Relaxed structures: Ba3Hf2SnO9

In Ba3Hf2SnO9, one Ba atom in 6 (site 2 of 2) was replaced by Rb, Sr or Y. All runs used one cell of 30 atoms, in which the atoms and the lattice relaxed.

Rb substituting for Ba (site 2 of 2) in Ba3Hf2SnO9 (P4/mmm), 1 in 6, spin-polarized, relaxed in PBEsol (VASP):
{"group": "I4/mmm", "cell": {"a": 5.866, "c": 24.777}, "sites": [["Ba", "2b", 0, 0, 0.5], ["Ba", "4e", 0, 0, 0.1665], ["Ba", "4e", 0, 0, 0.3329], ["Hf", "8g", 0, 0.5, 0.0828], ["O", "4c", 0, 0.5, 0], ["O", "8f", 0.25, 0.25, 0.25], ["O", "8g", 0, 0.5, 0.1673], ["O", "16m", 0.2459, 0.2459, 0.4142], ["Rb", "2a", 0, 0, 0], ["Sn", "4d", 0, 0.5, 0.25]]}

Sr substituting for Ba (site 2 of 2) in Ba3Hf2SnO9 (P4/mmm), 1 in 6, relaxed in PBEsol (VASP):
{"group": "I4/mmm", "cell": {"a": 5.85, "c": 24.698}, "sites": [["Ba", "2b", 0, 0, 0.5], ["Ba", "4e", 0, 0, 0.1669], ["Ba", "4e", 0, 0, 0.3325], ["Hf", "8g", 0, 0.5, 0.0829], ["O", "4c", 0, 0.5, 0], ["O", "8f", 0.25, 0.25, 0.25], ["O", "8g", 0, 0.5, 0.1668], ["O", "16m", 0.2484, 0.2484, 0.0822], ["Sn", "4d", 0, 0.5, 0.25], ["Sr", "2a", 0, 0, 0]]}

Y substituting for Ba (site 2 of 2) in Ba3Hf2SnO9 (P4/mmm), 1 in 6, relaxed in PBEsol (VASP):
30
Lattice="-0.0018 -4.128 4.1196 -0.0176 4.155 4.1466 -12.5018 -4.1179 0.0155" pbc="T T T"
O -2.629 -0.002 1.635
O -8.234 -1.947 1.871
O -0.179 -1.934 1.893
Hf -2.173 -2.075 2.041
O -10.312 -4.15 2.133
Sn -10.411 -2.085 2.083
Hf -6.222 -2.056 2.093
O -0.181 1.838 2.242
O -6.076 0.04 2.256
O -4.193 -2.477 2.502
Y -3.998 -4.403 3.773
O -10.657 -6.251 4.15
Ba -8.342 -4.122 4.126
O -2.014 -1.733 4.1
Ba -12.468 -0.018 4.126
Ba -4.243 -0.015 4.119
O -2.488 1.991 4.115
O -5.773 -5.87 4.178
Ba -12.405 -4.139 4.168
O -6.424 -2.11 4.178
O -10.271 -2.042 4.164
Ba -8.408 -0.026 4.178
Hf -2.155 -2.114 6.093
O -6.399 0.05 6.093
O -10.59 -4.137 6.197
Sn -10.436 -2.061 6.241
Hf -6.264 -2.047 6.203
O -4.202 -1.7 6.162
O -8.258 -2.15 6.514
O -2.105 0.008 6.462
